Triclinic K2InBiI5Br from first principles

K2InBiI5Br was modelled from K2InBiBr6 (R3) by replacing 83.3% of the Br by I in an ordered pattern.

Method
The geometry is from HSE06 (420 eV cutoff). Values from r2SCAN and the machine-learned potential PET-OMat-S follow a separate relaxation.

Computing times, on virtual CPUs of a shared Intel Xeon server
Method | k-points | One run
HSE06 | 2×2×2 | 3.8 min on 1 CPU
r2SCAN | 4×4×4 | 2.9 min on 4 CPUs
PET-OMat-S | n/a | 1.1 s on 1 CPU
One run is the wall time to compute the 10-atom cell from scratch, at fixed geometry with those k-points, plus any analysis of its bands, orbitals and charges, which differs between methods. Semilocal runs correct the energies, forces and stresses of HSE06 for a coarse k-mesh, and a single run's time leaves them out.

Spin-orbit coupling is left out of the properties listed below, though the crystal holds Bi and I. The formation energy's elemental references include the Br2 molecule and the I2 molecule. The HSE06 k-mesh is coarse, which can put its gap about 0.05 eV off.

Properties
Property | HSE06 | r2SCAN | PET-OMat-S
Band gap (eV) | 2.01 | 1.57 | n/a
Formation energy (eV/atom) | −1.078 | −1.176 | −1.052
Volume per atom (Å³) | 46.77 | 45.90 | 47.59
Bulk modulus (GPa) | n/a | n/a | 11
Harmonic-mean electron mass (m_e) | n/a | 0.465 | n/a
Harmonic-mean hole mass (m_e) | n/a | 0.28 | n/a

In HSE06 the gap is direct. PBEsol in a DFT program disagrees on the band gap, giving 1.05 eV.

Stability
At 0 K, HSE06 finds no imaginary vibration at the zone centre.

Structure
data_K2InBiI5Br
_symmetry_space_group_name_H-M 'P1'
_symmetry_Int_Tables_number 1
_cell_length_a 8.501
_cell_length_b 8.542
_cell_length_c 8.819
_cell_angle_alpha 91.19
_cell_angle_beta 117.63
_cell_angle_gamma 119.45
loop_
_atom_site_label
_atom_site_fract_x
_atom_site_fract_y
_atom_site_fract_z
K1 0.9862 0.9844 0.0118
K2 0.0135 0.515 0.516
I1 0.5074 0.961 0.6769
I2 0.1335 0.1809 0.69
I3 0.7117 0.5482 0.6744
I4 0.0787 0.4285 0.1546
I5 0.5076 0.0875 0.1639
Br1 0.7446 0.6432 0.1625
In1 0.6063 0.7927 0.3811
Bi1 0.6056 0.3062 0.9116